Relaxed structures: Hf2ZrNbO8

In Hf2ZrNbO8, every Nb atom was replaced by Si, V or Ge. Each began in the structure of Hf2ZrNbO8, and the atoms and the lattice relaxed within its symmetry.

Hf2ZrVO8 (Pmm2), held on the lattice of Hf2ZrNbO8, spin-polarized, relaxed in PBE (Quantum ESPRESSO):
{"group": "Pmm2", "cell": {"a": 3.594, "b": 3.594, "c": 10.425}, "sites": [["Hf", "1a", 0, 0, 0.4951], ["Hf", "1d", 0.5, 0.5, 0.7493], ["O", "1b", 0, 0.5, 0.1008], ["O", "1b", 0, 0.5, 0.3352], ["O", "1b", 0, 0.5, 0.5907], ["O", "1b", 0, 0.5, 0.8447], ["O", "1c", 0.5, 0, 0.1665], ["O", "1c", 0.5, 0, 0.401], ["O", "1c", 0.5, 0, 0.6537], ["O", "1c", 0.5, 0, 0.9074], ["V", "1d", 0.5, 0.5, 0.2508], ["Zr", "1a", 0, 0, 0.0049]]}
